Relaxed structures: HfZrS2Se2

Biaxial strain was applied to a sheet of HfZrS2Se2 in its plane. Positive strain is tensile. Only the atoms relaxed in the strained cells.

A sheet of HfZrS2Se2, relaxed in PBE (Quantum ESPRESSO):
6
Lattice="6.456 0 0 0 3.7295 0 0 0 16.3725" pbc="T T F"
Se 4.309 0 6.563
S 1.07 1.865 6.781
Hf 0 0 8.186
Zr 3.228 1.865 8.186
S 5.386 1.865 9.591
Se 2.147 0 9.81

A sheet of HfZrS2Se2, -1% biaxial strain in its plane, relaxed in PBE (Quantum ESPRESSO):
6
Lattice="6.3914 0 0 0 3.6922 0 0 0 16.3725" pbc="T T F"
Se 4.266 0 6.547
S 1.059 1.846 6.764
Hf 0 0 8.186
Zr 3.196 1.846 8.186
S 5.333 1.846 9.609
Se 2.126 0 9.826

A sheet of HfZrS2Se2, +1% biaxial strain in its plane, relaxed in PBE (Quantum ESPRESSO):
6
Lattice="6.5205 0 0 0 3.7668 0 0 0 16.3725" pbc="T T F"
Se 4.352 0 6.579
S 1.081 1.883 6.799
Hf 0 0 8.186
Zr 3.26 1.883 8.186
S 5.44 1.883 9.573
Se 2.169 0 9.793

A sheet of HfZrS2Se2, +2% biaxial strain in its plane, relaxed in PBE (Quantum ESPRESSO):
6
Lattice="6.5851 0 0 0 3.8041 0 0 0 16.3725" pbc="T T F"
Se 4.394 0 6.596
S 1.092 1.902 6.818
Hf 0 0 8.186
Zr 3.293 1.902 8.186
S 5.493 1.902 9.555
Se 2.191 0 9.777
